Relaxed structures: Ge2Sb4S3Te5

In Ge2Sb4S3Te5, one S atom in 9 (site 1 of 3) was replaced by P, Se or Br. All runs used one cell of 42 atoms, in which the atoms and the lattice relaxed.

P substituting for S (site 1 of 3) in Ge2Sb4S3Te5 (Cm), 1 in 9, relaxed in r2SCAN+rVV10:
42
Lattice="-0.0007 -7.1254 0.003 6.1704 3.5633 0.003 -2.0377 1.1764 26.7062" pbc="T T T"
P 2.047 -1.182 1.503
S 0.005 -4.753 1.635
S 4.118 2.372 1.635
Sb -0.037 -2.389 3.292
Sb 4.138 -2.389 3.295
Sb 2.051 1.227 3.292
Te 2.055 -3.54 5.061
Te 0.01 -0.006 5.056
Te 4.093 -0.009 5.061
Te 0.015 -4.761 8.19
Te 2.072 -1.196 8.185
Te 4.131 2.367 8.19
Ge 0.014 -2.384 9.636
Ge 4.127 -2.383 9.636
Ge 2.071 1.18 9.636
S 2.068 -3.582 11.649
S 0.023 -0.013 11.64
S 4.136 0 11.649
Sb 0.017 -4.757 12.98
Sb 2.066 -1.193 12.981
Sb 4.128 2.364 12.98
Te 0.017 -2.383 14.972
Te 4.128 -2.383 14.985
Te 2.072 1.176 14.972
Sb 2.071 -3.569 17.109
Sb 0.009 -0.005 17.099
Sb 4.127 -0.009 17.109
Te 0.011 -4.755 18.874
Te 2.073 -1.197 18.871
Te 4.123 2.368 18.874
Te 0.013 -2.401 21.827
Te 4.112 -2.374 21.843
Te 2.086 1.189 21.827
Ge 2.066 -3.571 23.255
Ge 4.126 -0.003 23.255
Ge 0.018 -0.011 23.402
S -1.844 -1.082 25.205
S 1.871 -1.08 25.202
S 0.015 2.138 25.205
Sb 0.008 -2.19 26.644
Sb 1.901 1.088 26.644
Sb -1.886 1.089 26.652

P substituting for S (site 1 of 3) in Ge2Sb4S3Te5 (Cm), 1 in 9, relaxed in rVV10:
42
Lattice="0.0002 -7.2792 0.0039 6.304 3.6394 0.0039 -2.0762 1.1987 26.8334" pbc="T T T"
P 2.098 -1.211 1.526
S 0.009 -4.859 1.639
S 4.213 2.422 1.639
Sb -0.029 -2.442 3.355
Sb 4.229 -2.441 3.358
Sb 2.1 1.246 3.355
Te 2.102 -3.619 5.147
Te 0.016 -0.009 5.142
Te 4.185 -0.012 5.147
Te 0.013 -4.862 8.135
Te 2.114 -1.221 8.131
Te 4.217 2.42 8.135
Ge 0.01 -2.433 9.611
Ge 4.215 -2.433 9.613
Ge 2.112 1.208 9.611
S 2.119 -3.657 11.675
S 0.025 -0.014 11.67
S 4.227 -0.007 11.675
Sb 0.018 -4.86 13.042
Sb 2.116 -1.221 13.04
Sb 4.218 2.414 13.042
Te 0.02 -2.436 15.057
Te 4.22 -2.437 15.068
Te 2.119 1.201 15.057
Sb 2.116 -3.647 17.267
Sb 0.012 -0.007 17.258
Sb 4.217 -0.009 17.267
Te 2.115 -1.221 19.05
Te 0.012 -4.859 19.051
Te 4.214 2.419 19.051
Te 0.017 -2.464 21.869
Te 4.199 -2.425 21.882
Te 2.143 1.217 21.869
Ge 2.114 -3.649 23.344
Ge 4.217 -0.007 23.344
Ge 0.02 -0.012 23.466
S -1.904 -1.133 25.319
S 1.955 -1.129 25.319
S 0.029 2.216 25.319
Sb 0.019 -2.257 26.783
Sb -1.927 1.113 26.792
Sb 1.964 1.112 26.783

Se substituting for S (site 1 of 3) in Ge2Sb4S3Te5 (Cm), 1 in 9, relaxed in r2SCAN+rVV10:
42
Lattice="-0.0014 -7.1374 0.0037 6.1805 3.5699 0.0037 -2.0364 1.1757 26.8202" pbc="T T T"
S -0.021 -4.871 1.578
S 4.208 2.453 1.578
Se 2.004 -1.157 1.671
Sb -0.023 -2.37 3.428
Sb 4.083 -2.357 3.411
Sb 2.041 1.205 3.428
Te 0.004 -0.002 5.144
Te 2.041 -3.539 5.192
Te 4.085 0.002 5.192
Te 0.024 -4.772 8.231
Te 2.08 -1.201 8.246
Te 4.145 2.365 8.231
Ge 0.017 -2.393 9.684
Ge 4.14 -2.39 9.693
Ge 2.081 1.181 9.684
S 2.102 -3.572 11.667
S 0.011 -0.006 11.665
S 4.144 -0.035 11.667
Sb 0.01 -4.774 13.001
Sb 2.086 -1.204 12.997
Sb 4.139 2.378 13.001
Te 0.022 -2.393 14.994
Te 4.142 -2.392 14.976
Te 2.084 1.177 14.994
Sb 2.073 -3.583 17.109
Sb 0.026 -0.015 17.108
Sb 4.14 -0.004 17.109
Te 0.021 -4.769 18.872
Te 2.078 -1.2 18.872
Te 4.141 2.367 18.872
Te 0.042 -2.4 21.93
Te 4.166 -2.405 21.879
Te 2.099 1.164 21.93
Ge 2.111 -3.584 23.368
Ge 0.02 -0.012 23.364
Ge 4.159 -0.036 23.368
S 0.104 -4.723 25.398
S 2 -1.155 25.425
S 4.142 2.272 25.398
Sb -0.035 -2.425 26.718
Sb 2.083 1.243 26.718
Sb 4.011 -2.316 26.822

Se substituting for S (site 1 of 3) in Ge2Sb4S3Te5 (Cm), 1 in 9, relaxed in rVV10:
42
Lattice="0.0017 -7.2907 0.0046 6.3148 3.6439 0.0046 -2.076 1.1986 26.8633" pbc="T T T"
S 0.004 -4.88 1.585
S 4.228 2.437 1.585
Se 2.101 -1.213 1.665
Sb -0.009 -2.433 3.484
Sb 4.213 -2.432 3.487
Sb 2.102 1.225 3.484
Te 0.015 -0.009 5.248
Te 2.103 -3.625 5.258
Te 4.191 -0.009 5.258
Te 0.016 -4.87 8.14
Te 4.226 2.421 8.14
Te 2.121 -1.225 8.155
Ge 0.009 -2.438 9.631
Ge 4.225 -2.439 9.636
Ge 2.116 1.211 9.631
S 2.13 -3.659 11.665
S 0.024 -0.014 11.661
S 4.234 -0.015 11.665
Sb 0.019 -4.871 13.028
Sb 2.123 -1.226 13.025
Sb 4.227 2.419 13.028
Te 0.02 -2.442 15.035
Te 4.231 -2.443 15.04
Te 2.125 1.203 15.035
Sb 2.123 -3.655 17.232
Sb 0.016 -0.009 17.227
Sb 4.227 -0.011 17.232
Te 0.016 -4.869 19.008
Te 2.12 -1.224 19.009
Te 4.225 2.421 19.008
Te 0.031 -2.446 21.872
Te 4.243 -2.449 21.872
Te 2.134 1.197 21.872
Ge 2.133 -3.66 23.364
Ge 0.024 -0.014 23.361
Ge 4.236 -0.017 23.364
S 0.046 -4.883 25.417
S 2.12 -1.224 25.42
S 4.251 2.402 25.417
Sb 0.014 -2.5 26.783
Sb 4.171 -2.408 26.807
Sb 2.172 1.238 26.783

Br substituting for S (site 1 of 3) in Ge2Sb4S3Te5 (Cm), 1 in 9, relaxed in r2SCAN+rVV10:
42
Lattice="-0.0375 -7.2 0.0149 6.2167 3.6325 0.0149 -1.9655 1.1348 26.8302" pbc="T T T"
S -0.075 -4.985 1.593
S 4.28 2.557 1.593
Br 1.967 -1.136 1.716
Sb 4.19 -2.419 3.532
Sb -0.089 -2.486 3.634
Sb 2.109 1.32 3.634
Te 0.002 -0.001 5.237
Te 2.065 -3.561 5.352
Te 4.117 -0.008 5.352
Te 0.031 -4.834 8.276
Te 2.104 -1.215 8.286
Te 4.201 2.39 8.276
Ge 0.032 -2.438 9.721
Ge 4.166 -2.405 9.748
Ge 2.127 1.191 9.721
S 2.135 -3.604 11.663
S 0.028 -0.016 11.656
S 4.188 -0.047 11.663
Sb 0.003 -4.83 12.987
Sb 2.107 -1.216 13.001
Sb 4.185 2.413 12.987
Te 0.047 -2.435 14.974
Te 4.177 -2.412 14.953
Te 2.132 1.177 14.974
Sb 2.094 -3.626 17.094
Sb 0.066 -0.038 17.083
Sb 4.187 0 17.094
Te 0.044 -4.834 18.84
Te 2.122 -1.225 18.837
Te 4.208 2.378 18.84
Te 4.257 -2.458 21.815
Te 0.109 -2.466 21.906
Te 2.19 1.139 21.906
Ge 2.195 -3.64 23.329
Ge 0.088 -0.051 23.295
Ge 4.249 -0.081 23.329
S 0.234 -4.74 25.385
S 4.222 2.167 25.385
S 2.009 -1.16 25.454
Sb -0.016 -2.61 26.705
Sb 2.252 1.319 26.705
Sb 3.887 -2.244 26.793

Br substituting for S (site 1 of 3) in Ge2Sb4S3Te5 (Cm), 1 in 9, relaxed in rVV10:
42
Lattice="-0.0178 -7.3442 0.0108 6.3513 3.6876 0.0108 -2.0414 1.1786 26.8382" pbc="T T T"
S -0.011 -4.931 1.585
S 4.265 2.475 1.585
Br 2.096 -1.21 1.703
Sb -0.088 -2.501 3.623
Sb 4.297 -2.481 3.625
Sb 2.122 1.327 3.623
Te 0.008 -0.005 5.333
Te 2.105 -3.647 5.365
Te 4.211 0.001 5.365
Te 0.026 -4.918 8.165
Te 2.142 -1.237 8.176
Te 4.272 2.437 8.165
Ge 0.019 -2.472 9.655
Ge 4.251 -2.455 9.666
Ge 2.15 1.22 9.655
S 2.161 -3.69 11.635
S 0.029 -0.017 11.632
S 4.276 -0.026 11.635
Sb 0.009 -4.915 12.99
Sb 2.14 -1.235 13.015
Sb 4.261 2.449 12.99
Te 0.035 -2.471 14.994
Te 4.261 -2.46 14.992
Te 2.157 1.206 14.994
Sb 2.137 -3.687 17.194
Sb 0.039 -0.023 17.185
Sb 4.261 -0.007 17.194
Te 0.025 -4.917 18.956
Te 2.15 -1.242 18.951
Te 4.271 2.437 18.956
Te 0.073 -2.478 21.823
Te 4.313 -2.49 21.824
Te 2.182 1.176 21.823
Ge 2.179 -3.71 23.309
Ge 0.068 -0.039 23.283
Ge 4.303 -0.033 23.309
S 0.098 -4.884 25.38
S 2.196 -1.268 25.389
S 4.279 2.358 25.38
Sb 0.04 -2.702 26.722
Sb 2.36 1.316 26.722
Sb 4.07 -2.35 26.753
